Relaxed structures: SiP2O7

Biaxial strain was applied to SiP2O7 in the (0001) plane. Positive strain is tensile. Indices refer to the conventional cell of the ordered crystal (P63/m). The atoms and the rest of the lattice relaxed, so that the only stress is the imposed one.

SiP2O7 (P63/m), -1.5% biaxial strain in the (0001) plane, relaxed in PBEsol (VASP):
{"group": "P6_3/m", "cell": {"a": 4.668, "c": 12.106}, "sites": [["O", "2d", "1/3", "2/3", 0.75], ["O", "12i", 0.0533, 0.725, 0.5863], ["P", "4f", "1/3", "2/3", 0.6204], ["Si", "2b", 0, 0, 0]]}

SiP2O7 (P63/m), +1.5% biaxial strain in the (0001) plane, relaxed in PBEsol (VASP):
{"group": "P6_3/m", "cell": {"a": 4.81, "c": 12.004}, "sites": [["O", "2d", "1/3", "2/3", 0.75], ["O", "12i", 0.075, 0.7451, 0.5859], ["P", "4f", "1/3", "2/3", 0.6193], ["Si", "2b", 0, 0, 0]]}

SiP2O7 (P63/m), +3% biaxial strain in the (0001) plane, relaxed in PBEsol (VASP):
{"group": "P6_3/m", "cell": {"a": 4.881, "c": 11.957}, "sites": [["O", "2d", "1/3", "2/3", 0.75], ["O", "12i", 0.0872, 0.7565, 0.5858], ["P", "4f", "1/3", "2/3", 0.6188], ["Si", "2b", 0, 0, 0]]}

SiP2O7 (P63/m), +3% biaxial strain in the (0001) plane, other dimensions held, relaxed in PBEsol (VASP):
{"group": "P6_3/m", "cell": {"a": 4.881, "c": 12.053}, "sites": [["O", "2d", "1/3", "2/3", 0.75], ["O", "12i", 0.0885, 0.7578, 0.5858], ["P", "4f", "1/3", "2/3", 0.6192], ["Si", "2b", 0, 0, 0]]}
